Magnetic moments of Na2Mn4Zn2O7 (P42/mnm)

The starting structure is that of K2Zn6O7 (P42nm), with the Zn on one of its sites replaced by Mn, and K replaced by Na.

VASP relaxed the atoms and the lattice in PBE+U, with PBE PAW potentials (O, Na_pv, Mn_pv, Zn), a 520 eV cutoff, Gaussian smearing of 0.05 eV, U = 3.9 eV on Mn d and 2×2×7 k-points along the computed cell's own vectors. r2SCAN was run once at that geometry, with no U, from the same starting spins. The spins are collinear and spin–orbit coupling is left out, so no moment has an orbital part. An atom's moment is the part within a sphere round it, so the atoms' moments needn't add up to the cell's. In a test, such moments on V to Ni lay typically 0.2 to 0.4 μB from measured ordered moments. In a test, a search of spin orders like the one below ended with antiparallel spins for three in four known antiferromagnets, and with parallel ones for seven in eight ferromagnets.

Computing times, on virtual CPUs of a shared server
Method | k-points | Work | Runs | Total CPU time
PBE+U (VASP) | 2×2×7 | 1 cell of 30 atoms, relaxed | 10 | 6.3 h
r2SCAN (VASP) | 2×2×7 | 1 cell of 30 atoms, fixed geometry | 1 | 90 min
A total includes any relaxation, mostly from another method's geometry, and further runs for band edges, spin states, other properties or references, whose cells and meshes can differ.

A machine-learned potential finds that the relaxed structure, once disturbed, distorts and gains about 10 meV per atom or more. The PBE+U formation energy is against the pure elements, each relaxed by the same method but with no U on Mn. It includes the fitted corrections of Wang et al. (2021) that the Materials Project uses: −0.687 eV for each O and −1.668 eV for each Mn. In a test on known compounds, such values lay typically 0.05 eV per atom from measured enthalpies, and over 0.18 in one case of ten. It doesn't show whether the crystal is stable against other compounds.

The crystal is tetragonal (P42/mnm). Its 30-atom cell in POSCAR format:
Na2Mn4Zn2O7
1.0
11.0837 0 0
0 11.0837 0
0 0 3.3772
O Na Mn Zn
14 4 8 4
Direct
0.9877 0.2965 0.5009
0.2035 0.4877 0.0009
0.2965 0.9877 0.5009
0.7965 0.5123 0.0009
0.6887 0.3113 0.5009
0.5 0.5 0.0009
0.1887 0.1887 0.0009
0.3113 0.6887 0.5009
0.8113 0.8113 0.0009
0.0123 0.7035 0.5009
0.5123 0.7965 0.0009
0 0 0.5009
0.7035 0.0123 0.5009
0.4877 0.2035 0.0009
0.3837 0.3837 0.5009
0.8837 0.1163 0.0009
0.6163 0.6163 0.5009
0.1163 0.8837 0.0009
0.5866 0.1528 0.5009
0.0866 0.3472 0.0009
0.1528 0.5866 0.5009
0.9134 0.6528 0.0009
0.3472 0.0866 0.0009
0.4134 0.8472 0.5009
0.6528 0.9134 0.0009
0.8472 0.4134 0.5009
0.8787 0.8787 0.5009
0.6213 0.3787 0.0009
0.1213 0.1213 0.5009
0.3787 0.6213 0.0009

Spin moments in μB, in the same order of atoms:
PBE+U: 0.03 −0.03 −0.03 −0.03 0.00 0.00 0.00 0.00 0.00 0.03 0.03 0.00 −0.03 0.03 0.00 0.00 0.00 0.00 4.49 4.49 −4.49 4.49 −4.49 4.49 −4.49 −4.49 0.00 0.00 0.00 0.00
r2SCAN: 0.05 −0.05 −0.05 −0.05 0.00 0.00 0.00 0.00 0.00 0.05 0.05 0.00 −0.05 0.05 0.00 0.00 0.00 0.00 4.34 4.34 −4.34 4.34 −4.34 4.34 −4.34 −4.34 0.00 0.00 0.00 0.00

Net spin moment of the 30-atom cell: PBE+U gives 0.00 μB, r2SCAN gives 0.00 μB
Formation energy: PBE+U gives −1.786 eV/atom
Volume: PBE+U gives 13.83 Å³ per atom

In PBE+U the state given has antiparallel spins that cancel, and a gap at the computed k-points. Its spins started with sizes of 5 μB on Mn. The crystal was first relaxed from a start with parallel spins, and two other patterns of signs were then tried at that geometry. The lower lay 95 meV per atom of Mn below the first state, so it was relaxed in its turn and is the one given. The first had parallel spins, with a net moment of 39.96 μB for this cell. An order that wasn't tried may lie lower. The relaxation kept the symmetry of the atoms and their starting spins. Any distortions of under 0.02 Å were then averaged out. The crystal started in the space group P42nm and ended in P42/mnm. That change may belong to this one state at 0 K, and need not be seen in a sample.